C20H8F2Mn2O8S2 (P-1)

This crystal was derived from C20H8Cl2Mn2O8S2 (P-1) by replacing Cl by F.

Method
The geometry is from r2SCAN+rVV10 (our DFT code, 500 eV cutoff) under symmetry constraints. Single-point runs followed with the hybrid HSE06 (VASP).

Computing times, on virtual CPUs of a shared AMD EPYC server
Method | k-points | One run
r2SCAN+rVV10 (our DFT code) | 3×3×2 | 56 s on 2 CPUs
r2SCAN (VASP) | 3×3×2 | not given
HSE06 (VASP) | 2×2×1 | not given
DD-RSH-CAM+SOC (our DFT code) | 2×2×1 | 4.5 min on 4 CPUs
One run is the wall time to compute the 42-atom cell from scratch, at fixed geometry with those k-points, plus any analysis of its bands, orbitals and charges, which differs between methods. One run of DD-RSH-CAM+SOC (our DFT code) leaves out the run for its permittivity.

The properties listed below are for a state with no moment on Mn. The formation energy's elemental references include diamond-cubic C, antiferromagnetic fcc Mn and the S8 molecule.

Structure
Triclinic, P-1 (No. 2), with a = 7.930 Å, b = 8.864 Å, c = 9.458 Å, α = 63.8°, β = 65.7°, γ = 66.6°
H 2i (0.286, 0.643, 0.390), 2i (0.020, 0.427, 0.428), 2i (0.678, 0.108, 0.402), 2i (0.982, 0.182, 0.221)
C 2i (0.158, 0.918, 0.290), 2i (0.154, 0.746, 0.389), 2i (0.017, 0.295, 0.509), 2i (0.185, 0.164, 0.507), 2i (0.812, 0.008, 0.397), 2i (0.985, 0.047, 0.295), 2i (0.566, 0.257, 0.008), 2i (0.614, 0.576, 0.223), 2i (0.199, 0.367, 0.071), 2i (0.206, 0.182, 0.912)
O 2i (0.675, 0.276, 0.044), 2i (0.622, 0.448, 0.332), 2i (0.085, 0.464, 0.136), 2i (0.101, 0.148, 0.884)
S 2i (0.616, 0.033, 0.813)
F 2i (0.352, 0.206, 0.405)
Mn 2i (0.620, 0.768, 0.044)

Stability
At 0 K, rVV10 in our DFT code finds no imaginary vibration at the zone centre.

Properties
Band gap (eV): r2SCAN+rVV10 gives 2.27, HSE06 gives 3.21
Formation energy (eV/atom): r2SCAN+rVV10 gives −0.471
Volume per atom (Å³): r2SCAN+rVV10 gives 12.49
Bulk modulus (GPa): r2SCAN+rVV10 gives 12

In r2SCAN+rVV10 the gap is indirect; the valence edge is mainly S p and C p; the conduction edge is mainly C p and Mn d. The hybrid DD-RSH-CAM+SOC in our DFT code disagrees on the band gap, giving 4.98 eV.